Relaxed structures: Y3AsTe2

Biaxial strain was applied to Y3AsTe2 in the (0001) plane. Positive strain is tensile. Indices refer to the conventional cell of the ordered crystal (P-3m1). On the cubic axes of the simpler crystal in which As and Te aren't told apart, (0001) is of the type {111}. The atoms and the rest of the lattice relaxed, so that the only stress is the imposed one.

Y3AsTe2 (P-3m1), relaxed in LDA (VASP):
{"group": "P-3m1", "cell": {"a": 4.159, "c": 10.428}, "sites": [["As", "1b", 0, 0, 0.5], ["Te", "2d", "1/3", "2/3", 0.8255], ["Y", "1a", 0, 0, 0], ["Y", "2d", "1/3", "2/3", 0.3573]]}

Y3AsTe2 (P-3m1), relaxed in r2SCAN+SOC (our DFT code):
{"group": "P-3m1", "cell": {"a": 4.246, "c": 10.659}, "sites": [["As", "1b", 0, 0, 0.5], ["Te", "2d", "1/3", "2/3", 0.8262], ["Y", "1a", 0, 0, 0], ["Y", "2d", "1/3", "2/3", 0.3591]]}

Y3AsTe2 (P-3m1), relaxed in TM (VASP):
{"group": "P-3m1", "cell": {"a": 4.207, "c": 10.582}, "sites": [["As", "1b", 0, 0, 0.5], ["Te", "2d", "1/3", "2/3", 0.8255], ["Y", "1a", 0, 0, 0], ["Y", "2d", "1/3", "2/3", 0.3583]]}

Y3AsTe2 (P-3m1), relaxed in HISS+SOC (our DFT code):
{"group": "P-3m1", "cell": {"a": 4.233, "c": 10.598}, "sites": [["As", "1b", 0, 0, 0.5], ["Te", "2d", "1/3", "2/3", 0.8264], ["Y", "1a", 0, 0, 0], ["Y", "2d", "1/3", "2/3", 0.3588]]}

Y3AsTe2 (P-3m1), relaxed in HSE06 (our DFT code):
{"group": "P-3m1", "cell": {"a": 4.233, "c": 10.601}, "sites": [["As", "1b", 0, 0, 0.5], ["Te", "2d", "1/3", "2/3", 0.8263], ["Y", "1a", 0, 0, 0], ["Y", "2d", "1/3", "2/3", 0.3585]]}

Y3AsTe2 (P-3m1), -0.75% biaxial strain in the (0001) plane, relaxed in r2SCAN (our DFT code):
{"group": "P-3m1", "cell": {"a": 4.215, "c": 10.744}, "sites": [["As", "1b", 0, 0, 0.5], ["Te", "2d", "1/3", "2/3", 0.826], ["Y", "1a", 0, 0, 0], ["Y", "2d", "1/3", "2/3", 0.3589]]}

Y3AsTe2 (P-3m1), -0.75% biaxial strain in the (0001) plane, relaxed in PBEsol (our DFT code):
{"group": "P-3m1", "cell": {"a": 4.157, "c": 10.609}, "sites": [["As", "1b", 0, 0, 0.5], ["Te", "2d", "1/3", "2/3", 0.8254], ["Y", "1a", 0, 0, 0], ["Y", "2d", "1/3", "2/3", 0.3577]]}

Y3AsTe2 (P-3m1), -0.75% biaxial strain in the (0001) plane, relaxed in r2SCAN+SOC (our DFT code):
{"group": "P-3m1", "cell": {"a": 4.214, "c": 10.745}, "sites": [["As", "1b", 0, 0, 0.5], ["Te", "2d", "1/3", "2/3", 0.826], ["Y", "1a", 0, 0, 0], ["Y", "2d", "1/3", "2/3", 0.359]]}

Y3AsTe2 (P-3m1), -0.75% biaxial strain in the (0001) plane, relaxed in TM (VASP):
{"group": "P-3m1", "cell": {"a": 4.176, "c": 10.674}, "sites": [["As", "1b", 0, 0, 0.5], ["Te", "2d", "1/3", "2/3", 0.8253], ["Y", "1a", 0, 0, 0], ["Y", "2d", "1/3", "2/3", 0.3582]]}

Y3AsTe2 (P-3m1), -0.75% biaxial strain in the (0001) plane, relaxed in HISS+SOC (our DFT code):
{"group": "P-3m1", "cell": {"a": 4.201, "c": 10.682}, "sites": [["As", "1b", 0, 0, 0.5], ["Te", "2d", "1/3", "2/3", 0.8261], ["Y", "1a", 0, 0, 0], ["Y", "2d", "1/3", "2/3", 0.3587]]}

Y3AsTe2 (P-3m1), -0.75% biaxial strain in the (0001) plane, relaxed in HSE06 (our DFT code):
{"group": "P-3m1", "cell": {"a": 4.201, "c": 10.688}, "sites": [["As", "1b", 0, 0, 0.5], ["Te", "2d", "1/3", "2/3", 0.826], ["Y", "1a", 0, 0, 0], ["Y", "2d", "1/3", "2/3", 0.3583]]}

Y3AsTe2 (P-3m1), -0.75% biaxial strain in the (0001) plane, relaxed in LDA (CP2K):
{"group": "P-3m1", "cell": {"a": 4.122, "c": 10.506}, "sites": [["As", "1b", 0, 0, 0.5], ["Te", "2d", "1/3", "2/3", 0.8254], ["Y", "1a", 0, 0, 0], ["Y", "2d", "1/3", "2/3", 0.358]]}

Y3AsTe2 (P-3m1), +0.75% biaxial strain in the (0001) plane, relaxed in r2SCAN (our DFT code):
{"group": "P-3m1", "cell": {"a": 4.279, "c": 10.578}, "sites": [["As", "1b", 0, 0, 0.5], ["Te", "2d", "1/3", "2/3", 0.8265], ["Y", "1a", 0, 0, 0], ["Y", "2d", "1/3", "2/3", 0.3591]]}

Y3AsTe2 (P-3m1), +0.75% biaxial strain in the (0001) plane, relaxed in PBEsol (our DFT code):
{"group": "P-3m1", "cell": {"a": 4.22, "c": 10.427}, "sites": [["As", "1b", 0, 0, 0.5], ["Te", "2d", "1/3", "2/3", 0.8258], ["Y", "1a", 0, 0, 0], ["Y", "2d", "1/3", "2/3", 0.3578]]}

Y3AsTe2 (P-3m1), +0.75% biaxial strain in the (0001) plane, relaxed in r2SCAN+SOC (our DFT code):
{"group": "P-3m1", "cell": {"a": 4.278, "c": 10.578}, "sites": [["As", "1b", 0, 0, 0.5], ["Te", "2d", "1/3", "2/3", 0.8265], ["Y", "1a", 0, 0, 0], ["Y", "2d", "1/3", "2/3", 0.3591]]}

Y3AsTe2 (P-3m1), +0.75% biaxial strain in the (0001) plane, relaxed in TM (VASP):
{"group": "P-3m1", "cell": {"a": 4.239, "c": 10.49}, "sites": [["As", "1b", 0, 0, 0.5], ["Te", "2d", "1/3", "2/3", 0.8257], ["Y", "1a", 0, 0, 0], ["Y", "2d", "1/3", "2/3", 0.3584]]}

Y3AsTe2 (P-3m1), +0.75% biaxial strain in the (0001) plane, relaxed in HISS+SOC (our DFT code):
{"group": "P-3m1", "cell": {"a": 4.264, "c": 10.519}, "sites": [["As", "1b", 0, 0, 0.5], ["Te", "2d", "1/3", "2/3", 0.8266], ["Y", "1a", 0, 0, 0], ["Y", "2d", "1/3", "2/3", 0.3589]]}

Y3AsTe2 (P-3m1), +0.75% biaxial strain in the (0001) plane, relaxed in HSE06 (our DFT code):
{"group": "P-3m1", "cell": {"a": 4.265, "c": 10.517}, "sites": [["As", "1b", 0, 0, 0.5], ["Te", "2d", "1/3", "2/3", 0.8265], ["Y", "1a", 0, 0, 0], ["Y", "2d", "1/3", "2/3", 0.3586]]}

Y3AsTe2 (P-3m1), +0.75% biaxial strain in the (0001) plane, relaxed in LDA (CP2K):
{"group": "P-3m1", "cell": {"a": 4.185, "c": 10.323}, "sites": [["As", "1b", 0, 0, 0.5], ["Te", "2d", "1/3", "2/3", 0.8258], ["Y", "1a", 0, 0, 0], ["Y", "2d", "1/3", "2/3", 0.3581]]}

Y3AsTe2 (P-3m1), +1.5% biaxial strain in the (0001) plane, relaxed in r2SCAN (our DFT code):
{"group": "P-3m1", "cell": {"a": 4.31, "c": 10.496}, "sites": [["As", "1b", 0, 0, 0.5], ["Te", "2d", "1/3", "2/3", 0.8267], ["Y", "1a", 0, 0, 0], ["Y", "2d", "1/3", "2/3", 0.3592]]}

Y3AsTe2 (P-3m1), +1.5% biaxial strain in the (0001) plane, relaxed in PBEsol (our DFT code):
{"group": "P-3m1", "cell": {"a": 4.251, "c": 10.337}, "sites": [["As", "1b", 0, 0, 0.5], ["Te", "2d", "1/3", "2/3", 0.8261], ["Y", "1a", 0, 0, 0], ["Y", "2d", "1/3", "2/3", 0.3578]]}

Y3AsTe2 (P-3m1), +1.5% biaxial strain in the (0001) plane, relaxed in LDA (VASP):
{"group": "P-3m1", "cell": {"a": 4.222, "c": 10.245}, "sites": [["As", "1b", 0, 0, 0.5], ["Te", "2d", "1/3", "2/3", 0.826], ["Y", "1a", 0, 0, 0], ["Y", "2d", "1/3", "2/3", 0.3573]]}

Y3AsTe2 (P-3m1), +1.5% biaxial strain in the (0001) plane, relaxed in r2SCAN+SOC (our DFT code):
{"group": "P-3m1", "cell": {"a": 4.31, "c": 10.497}, "sites": [["As", "1b", 0, 0, 0.5], ["Te", "2d", "1/3", "2/3", 0.8267], ["Y", "1a", 0, 0, 0], ["Y", "2d", "1/3", "2/3", 0.3592]]}

Y3AsTe2 (P-3m1), +1.5% biaxial strain in the (0001) plane, relaxed in TM (VASP):
{"group": "P-3m1", "cell": {"a": 4.271, "c": 10.4}, "sites": [["As", "1b", 0, 0, 0.5], ["Te", "2d", "1/3", "2/3", 0.8259], ["Y", "1a", 0, 0, 0], ["Y", "2d", "1/3", "2/3", 0.3584]]}

Y3AsTe2 (P-3m1), +1.5% biaxial strain in the (0001) plane, relaxed in HISS+SOC (our DFT code):
{"group": "P-3m1", "cell": {"a": 4.296, "c": 10.441}, "sites": [["As", "1b", 0, 0, 0.5], ["Te", "2d", "1/3", "2/3", 0.8269], ["Y", "1a", 0, 0, 0], ["Y", "2d", "1/3", "2/3", 0.359]]}

Y3AsTe2 (P-3m1), +1.5% biaxial strain in the (0001) plane, relaxed in HSE06 (our DFT code):
{"group": "P-3m1", "cell": {"a": 4.297, "c": 10.436}, "sites": [["As", "1b", 0, 0, 0.5], ["Te", "2d", "1/3", "2/3", 0.8268], ["Y", "1a", 0, 0, 0], ["Y", "2d", "1/3", "2/3", 0.3587]]}

Y3AsTe2 (P-3m1), +1.5% biaxial strain in the (0001) plane, other dimensions held, relaxed in r2SCAN (our DFT code):
{"group": "P-3m1", "cell": {"a": 4.31, "c": 10.659}, "sites": [["As", "1b", 0, 0, 0.5], ["Te", "2d", "1/3", "2/3", 0.8267], ["Y", "1a", 0, 0, 0], ["Y", "2d", "1/3", "2/3", 0.36]]}

Y3AsTe2 (P-3m1), +1.5% biaxial strain in the (0001) plane, other dimensions held, relaxed in PBEsol (our DFT code):
{"group": "P-3m1", "cell": {"a": 4.251, "c": 10.516}, "sites": [["As", "1b", 0, 0, 0.5], ["Te", "2d", "1/3", "2/3", 0.826], ["Y", "1a", 0, 0, 0], ["Y", "2d", "1/3", "2/3", 0.3586]]}

Y3AsTe2 (P-3m1), +1.5% biaxial strain in the (0001) plane, other dimensions held, relaxed in r2SCAN+SOC (our DFT code):
{"group": "P-3m1", "cell": {"a": 4.31, "c": 10.66}, "sites": [["As", "1b", 0, 0, 0.5], ["Te", "2d", "1/3", "2/3", 0.8267], ["Y", "1a", 0, 0, 0], ["Y", "2d", "1/3", "2/3", 0.3601]]}

Y3AsTe2 (P-3m1), +1.5% biaxial strain in the (0001) plane, other dimensions held, relaxed in TM (VASP):
{"group": "P-3m1", "cell": {"a": 4.271, "c": 10.58}, "sites": [["As", "1b", 0, 0, 0.5], ["Te", "2d", "1/3", "2/3", 0.8258], ["Y", "1a", 0, 0, 0], ["Y", "2d", "1/3", "2/3", 0.3593]]}

Y3AsTe2 (P-3m1), +1.5% biaxial strain in the (0001) plane, other dimensions held, relaxed in HISS+SOC (our DFT code):
{"group": "P-3m1", "cell": {"a": 4.296, "c": 10.598}, "sites": [["As", "1b", 0, 0, 0.5], ["Te", "2d", "1/3", "2/3", 0.8269], ["Y", "1a", 0, 0, 0], ["Y", "2d", "1/3", "2/3", 0.3599]]}

Y3AsTe2 (P-3m1), +1.5% biaxial strain in the (0001) plane, other dimensions held, relaxed in HSE06 (our DFT code):
{"group": "P-3m1", "cell": {"a": 4.297, "c": 10.6}, "sites": [["As", "1b", 0, 0, 0.5], ["Te", "2d", "1/3", "2/3", 0.8267], ["Y", "1a", 0, 0, 0], ["Y", "2d", "1/3", "2/3", 0.3595]]}

Y3AsTe2 (P-3m1), +1.5% biaxial strain in the (0001) plane, other dimensions held, relaxed in LDA (CP2K):
{"group": "P-3m1", "cell": {"a": 4.216, "c": 10.413}, "sites": [["As", "1b", 0, 0, 0.5], ["Te", "2d", "1/3", "2/3", 0.8259], ["Y", "1a", 0, 0, 0], ["Y", "2d", "1/3", "2/3", 0.3589]]}
